Li4AlGa3O8 (P1)

Li4AlGa3O8 was modelled from LiGaO2 (Pna21) by replacing 25% of the Ga by Al in an ordered pattern.

Structure relaxed by r2SCAN in the program VASP. Also run on that structure: the hybrid HSE06@PBE (GPAW). Relaxed separately: PBEsol (VASP).

Computing times, on virtual CPUs of a shared Intel Xeon server
Method | k-points | One run
r2SCAN (VASP) | 5×4×5 | not given
PBEsol (VASP) | 5×4×5 | not given
r2SCAN+rVV10 (VASP) | 5×4×5 | not given
HSE06@PBE (GPAW) | 3×2×3 | 3 min on 2 CPUs
One run is the wall time to compute the 16-atom cell from scratch, at fixed geometry with those k-points, plus any analysis of its bands, orbitals and charges, which differs between methods.

Property | r2SCAN | HSE06@PBE | PBEsol
Band gap (eV) | 4.36 | 5.45 | 3.65
Formation energy (eV/atom) | −2.444 | n/a | −2.277
Volume per atom (Å³) | 10.58 | n/a | 10.62
Harmonic-mean electron mass (m_e) | 0.440 | n/a | 0.421
Harmonic-mean hole mass (m_e) | 1.31 | n/a | 1.23

In r2SCAN the gap is direct; the valence edge is mainly O p; the conduction edge is mainly O s and Ga s.

At 0 K, the machine-learned potential SevenNet-l3i5 finds no imaginary vibration in a supercell of 64 atoms.

Triclinic, P1 (No. 1), with a = 4.980 Å, b = 5.368 Å, c = 6.333 Å, α = 89.9°, β = 89.9°, γ = 90.0°
Li (0.001, 0.581, 0.125), (0.502, 0.913, 0.625), (0.001, 0.083, 0.379), (0.497, 0.419, 0.872)
O (0.623, 0.072, 0.884), (0.641, 0.570, 0.613), (0.123, 0.934, 0.114), (0.124, 0.437, 0.397), (0.101, 0.414, 0.852), (0.603, 0.589, 0.136), (0.605, 0.090, 0.365), (0.103, 0.895, 0.639)
Al (0.996, 0.582, 0.626)
Ga (0.496, 0.419, 0.377), (0.496, 0.918, 0.126), (0.996, 0.084, 0.870)